Relaxed structures: TaVN2

Biaxial strain was applied to TaVN2 in the (001) plane. Positive strain is tensile. Indices refer to the conventional cell of the ordered crystal (Amm2). On the hexagonal axes of the simpler crystal in which V and Ta aren't told apart, (001) is of the type {10-10}. The atoms and the rest of the lattice relaxed, so that the only stress is the imposed one.

TaVN2 (Amm2), -0.8% biaxial strain in the (001) plane, relaxed in r2SCAN (VASP):
{"group": "Amm2", "cell": {"a": 2.841, "b": 5.488, "c": 9.92}, "sites": [["N", "4d", 0, 0.2463, 0.0842], ["N", "4e", 0.5, 0.2404, 0.3329], ["Ta", "2a", 0, 0, 0.9204], ["Ta", "2b", 0.5, 0, 0.6644], ["V", "2a", 0, 0, 0.4119], ["V", "2b", 0.5, 0, 0.1691]]}

TaVN2 (Amm2), -0.8% biaxial strain in the (001) plane, relaxed in PBE (VASP):
{"group": "Amm2", "cell": {"a": 2.852, "b": 5.508, "c": 9.961}, "sites": [["N", "4d", 0, 0.2462, 0.0842], ["N", "4e", 0.5, 0.2404, 0.3329], ["Ta", "2a", 0, 0, 0.9203], ["Ta", "2b", 0.5, 0, 0.6644], ["V", "2a", 0, 0, 0.4121], ["V", "2b", 0.5, 0, 0.169]]}

TaVN2 (Amm2), +0.8% biaxial strain in the (001) plane, relaxed in r2SCAN (VASP):
{"group": "Amm2", "cell": {"a": 2.887, "b": 5.576, "c": 9.832}, "sites": [["N", "4d", 0, 0.2476, 0.0842], ["N", "4e", 0.5, 0.2415, 0.3331], ["Ta", "2a", 0, 0, 0.9207], ["Ta", "2b", 0.5, 0, 0.6637], ["V", "2a", 0, 0, 0.4115], ["V", "2b", 0.5, 0, 0.1695]]}

TaVN2 (Amm2), +0.8% biaxial strain in the (001) plane, relaxed in PBE (VASP):
{"group": "Amm2", "cell": {"a": 2.898, "b": 5.597, "c": 9.871}, "sites": [["N", "4d", 0, 0.2476, 0.0842], ["N", "4e", 0.5, 0.2414, 0.3331], ["Ta", "2a", 0, 0, 0.9205], ["Ta", "2b", 0.5, 0, 0.6637], ["V", "2a", 0, 0, 0.4117], ["V", "2b", 0.5, 0, 0.1695]]}

TaVN2 (Amm2), +1.6% biaxial strain in the (001) plane, relaxed in r2SCAN (VASP):
{"group": "Amm2", "cell": {"a": 2.91, "b": 5.621, "c": 9.791}, "sites": [["N", "4d", 0, 0.2483, 0.0841], ["N", "4e", 0.5, 0.242, 0.3332], ["Ta", "2a", 0, 0, 0.9209], ["Ta", "2b", 0.5, 0, 0.6634], ["V", "2a", 0, 0, 0.4113], ["V", "2b", 0.5, 0, 0.1699]]}

TaVN2 (Amm2), +1.6% biaxial strain in the (001) plane, relaxed in PBE (VASP):
{"group": "Amm2", "cell": {"a": 2.921, "b": 5.642, "c": 9.83}, "sites": [["N", "4d", 0, 0.2483, 0.0842], ["N", "4e", 0.5, 0.242, 0.3331], ["Ta", "2a", 0, 0, 0.9207], ["Ta", "2b", 0.5, 0, 0.6634], ["V", "2a", 0, 0, 0.4115], ["V", "2b", 0.5, 0, 0.1698]]}

TaVN2 (Amm2), +1.6% biaxial strain in the (001) plane, other dimensions held, relaxed in r2SCAN (VASP):
{"group": "Amm2", "cell": {"a": 2.91, "b": 5.621, "c": 9.875}, "sites": [["N", "4d", 0, 0.2481, 0.0841], ["N", "4e", 0.5, 0.2422, 0.3331], ["Ta", "2a", 0, 0, 0.9209], ["Ta", "2b", 0.5, 0, 0.6637], ["V", "2a", 0, 0, 0.4113], ["V", "2b", 0.5, 0, 0.1697]]}

TaVN2 (Amm2), +1.6% biaxial strain in the (001) plane, other dimensions held, relaxed in PBE (VASP):
{"group": "Amm2", "cell": {"a": 2.921, "b": 5.642, "c": 9.915}, "sites": [["N", "4d", 0, 0.2481, 0.0841], ["N", "4e", 0.5, 0.2421, 0.3331], ["Ta", "2a", 0, 0, 0.9207], ["Ta", "2b", 0.5, 0, 0.6637], ["V", "2a", 0, 0, 0.4115], ["V", "2b", 0.5, 0, 0.1696]]}
